Relaxed structures: MnPtGa

A uniaxial stress strained MnPtGa along [1-100]. Positive strain is tensile. The atoms and the rest of the lattice relaxed, so that the only stress is the imposed one.

MnPtGa (P63/mmc), spin-polarized, relaxed in PBEsol:
{"group": "P6_3/mmc", "cell": {"a": 4.295, "c": 5.334}, "sites": [["Ga", "2d", "1/3", "2/3", 0.75], ["Mn", "2a", 0, 0, 0], ["Pt", "2c", "1/3", "2/3", 0.25]]}

MnPtGa (P63/mmc), -1% uniaxial strain along [1-100], spin-polarized, relaxed in PBEsol:
{"group": "Cmcm", "cell": {"a": 4.321, "b": 7.366, "c": 5.342}, "sites": [["Ga", "4c", 0, 0.3311, 0.25], ["Mn", "4a", 0, 0, 0], ["Pt", "4c", 0, 0.3337, 0.75]]}

MnPtGa (P63/mmc), -0.5% uniaxial strain along [1-100], spin-polarized, relaxed in PBEsol:
{"group": "Cmcm", "cell": {"a": 4.308, "b": 7.403, "c": 5.338}, "sites": [["Ga", "4c", 0, 0.3322, 0.25], ["Mn", "4a", 0, 0, 0], ["Pt", "4c", 0, 0.3335, 0.75]]}

MnPtGa (P63/mmc), +0.5% uniaxial strain along [1-100], spin-polarized, relaxed in PBEsol:
{"group": "Cmcm", "cell": {"a": 4.282, "b": 7.477, "c": 5.33}, "sites": [["Ga", "4c", 0, 0.3345, 0.75], ["Mn", "4a", 0, 0, 0], ["Pt", "4c", 0, 0.3331, 0.25]]}

MnPtGa (P63/mmc), +1% uniaxial strain along [1-100], spin-polarized, relaxed in PBEsol:
{"group": "Cmcm", "cell": {"a": 4.27, "b": 7.514, "c": 5.325}, "sites": [["Ga", "4c", 0, 0.3357, 0.75], ["Mn", "4a", 0, 0, 0], ["Pt", "4c", 0, 0.3328, 0.25]]}

MnPtGa (P63/mmc), +1% uniaxial strain along [1-100], other dimensions held, spin-polarized, relaxed in PBEsol:
{"group": "Cmcm", "cell": {"a": 4.295, "b": 7.514, "c": 5.334}, "sites": [["Ga", "4c", 0, 0.3348, 0.75], ["Mn", "4a", 0, 0, 0], ["Pt", "4c", 0, 0.333, 0.25]]}
